Mn3FeP4O16 (Pm)

The starting structure is Materials Project mp-756786.

Method
VASP relaxed the atoms and the lattice in PBE+U, with PBE PAW potentials (O, P, Mn_pv, Fe_pv), a 520 eV cutoff, Gaussian smearing of 0.05 eV, U = 3.9 eV on Mn d, U = 5.3 eV on Fe d and 5×4×2 k-points along the computed cell's own vectors. r2SCAN was run once at that geometry, with no U, from the same starting spins. The spins are collinear and spin–orbit coupling is left out, so no moment has an orbital part. An atom's moment is the part within a sphere round it, so the atoms' moments needn't add up to the cell's. In a test, such moments on V to Ni lay typically 0.2 to 0.4 μB from measured ordered moments. In a test, a search of spin orders like the one below ended with antiparallel spins for three in four known antiferromagnets, and with parallel ones for seven in eight ferromagnets.

Computing times, on virtual CPUs of a shared server
Method | k-points | Work | Runs | Total CPU time
PBE+U (VASP) | 5×4×2 | 1 cell of 24 atoms, relaxed | 6 | 2.4 h
r2SCAN (VASP) | 5×4×2 | 1 cell of 24 atoms, fixed geometry | 1 | 53 min
A total includes any relaxation, mostly from another method's geometry, and further runs for band edges, spin states, other properties or references, whose cells and meshes can differ.

The PBE+U formation energy is against the pure elements, each relaxed by the same method but with no U on Mn or Fe. It includes the fitted corrections of Wang et al. (2021) that the Materials Project uses: −0.687 eV for each O, −1.668 eV for each Mn and −2.256 eV for each Fe. In a test on known compounds, such values lay typically 0.05 eV per atom from measured enthalpies, and over 0.18 in one case of ten. It doesn't show whether the crystal is stable against other compounds.

Structure
The crystal is monoclinic (Pm). Its 24-atom cell in extended XYZ format, in Å:
24
Lattice="4.8989 0 -0.0032 0 6.0041 0 -0.0531 0 9.8712" pbc="T T T"
O 0.69 0 5.458
O 1.168 1.21 3.259
O 1.168 4.794 3.259
O 1.032 3.002 6.145
O 1.371 3.002 1.22
O 1.186 1.195 8.197
O 1.186 4.809 8.197
O 1.691 0 0.548
O 3.085 3.002 9.323
O 3.613 4.212 1.65
O 3.613 1.792 1.65
O 3.43 0 8.66
O 3.829 0 3.692
O 3.699 4.222 6.611
O 3.699 1.782 6.611
O 4.163 3.002 4.396
P 0.455 0 3.946
P 1.93 0 8.911
P 2.894 3.002 0.977
P 4.395 3.002 5.92
Mn 0.391 3.002 2.851
Mn 2.031 3.002 7.742
Mn 2.831 0 2.085
Fe 4.598 0 7.11

Spin moments in μB, in the same order of atoms:
PBE+U: 0.10 −0.02 −0.02 0.03 −0.03 0.06 0.06 0.03 0.00 0.03 0.03 0.09 0.03 0.06 0.06 0.00 0.01 0.00 0.00 0.00 3.88 −3.88 −3.88 4.34
r2SCAN: 0.13 −0.01 −0.01 0.01 −0.01 0.06 0.06 0.02 −0.02 0.02 0.02 0.11 0.01 0.07 0.07 0.02 0.01 0.00 0.00 0.00 3.76 −3.74 −3.75 4.17

Results
Net spin moment of the 24-atom cell: PBE+U gives 1.00 μB, r2SCAN gives 1.00 μB
Formation energy: PBE+U gives −2.417 eV/atom
Volume: PBE+U gives 12.10 Å³ per atom

In PBE+U the state given has antiparallel spins that don't cancel, and a gap at the computed k-points. Its spins started with sizes of 5 μB on Mn and 5 μB on Fe. The crystal was first relaxed from a start with parallel spins, and two other patterns of signs were then tried at that geometry. The lower lay 10 meV per atom of Fe or Mn below the first state, so it was relaxed in its turn and is the one given. The first had parallel spins, with a net moment of 17.00 μB for this cell. So small a difference leaves the true order open. The relaxation kept the symmetry of the atoms and their starting spins. Any distortions of under 0.02 Å were then averaged out.